Relaxed structures: TiVMoC2

In TiVMoC2, every Ti atom was replaced by Hf or Ta. Each began in the structure of TiVMoC2, and the atoms and the lattice relaxed within its symmetry.

HfVMoC2 (R3m), held on the lattice of TiVMoC2, relaxed in PBE (VASP):
{"group": "R3m", "cell": {"a": 3.026, "c": 21.227}, "sites": [["C", "3a", 0, 0, 0.39], ["C", "3a", 0, 0, 0.6146], ["Hf", "3a", 0, 0, 0.22], ["Mo", "3a", 0, 0, 0.7739], ["V", "3a", 0, 0, 0.0015]]}
